Hf2IrPd (Cmcm)

The starting structure is a calculated one from the Open Quantum Materials Database.

r2SCAN: meta-GGA DFT (our DFT code), gave the structure
HSE06: hybrid DFT (our DFT code), at the r2SCAN geometry
PBEsol: plane-wave DFT (our DFT code), relaxed for itself
PET-OMat-S: machine-learned potential, relaxed for itself

Computing times, on virtual CPUs of a shared AMD EPYC server
Method | k-points | One run
r2SCAN (our DFT code) | 10×9×10 | 2.3 min on 2 CPUs
r2SCAN (VASP) | 10×9×10 | not given
PBEsol (our DFT code) | 10×9×10 | 2 min on 1 CPU
r2SCAN+SOC (our DFT code) | 10×9×10 | 1.8 min on 8 CPUs
OFR2 (VASP) | 10×9×10 | not given
HSE06 (our DFT code) | 10×9×10 | 2.1 min on 16 CPUs
PET-OMat-S | n/a | under 1 s on 1 CPU
One run is the wall time to compute the 8-atom cell from scratch, at fixed geometry with those k-points, plus any analysis of its bands, orbitals and charges, which differs between methods.

HSE06 tends to make a metal's bands too wide and its moments too large, so a GGA is often nearer to measurement. The density of states is a broadened average over interpolated bands, and can be 20% or more from the value at the Fermi level itself.

Property | r2SCAN | HSE06 | PBEsol | PET-OMat-S
Formation energy (eV/atom) | −0.879 | n/a | −0.804 | −0.849
Volume per atom (Å³) | 18.29 | n/a | 17.95 | 18.50
Bulk modulus (GPa) | n/a | n/a | 181 | 169
Density of states at E_F (states/eV per atom) | 0.61 | 0.43 | 0.70 | n/a
Shear modulus (GPa) | n/a | n/a | 46 | 52
Debye temperature from elasticity (K) | n/a | n/a | 223 | 238
Highest phonon at Γ (cm⁻¹) | n/a | n/a | 181 | 171

It has no band gap in r2SCAN. It has none in HSE06 either.

At 0 K, PBEsol finds no imaginary vibration at the zone centre, though PET-OMat-S finds it unstable, with imaginary vibration in a supercell of 64 atoms (down to 35i cm⁻¹).

The crystal is orthorhombic, Cmcm (No. 63), with a = 3.498 Å, b = 19.373 Å, c = 4.319 Å. Its sites are Pd 4c (0, 0.5554, 1/4); Hf 4c (0, 0.0643, 3/4), 4c (0, 0.1963, 1/4); Ir 4c (0, 0.3328, 1/4).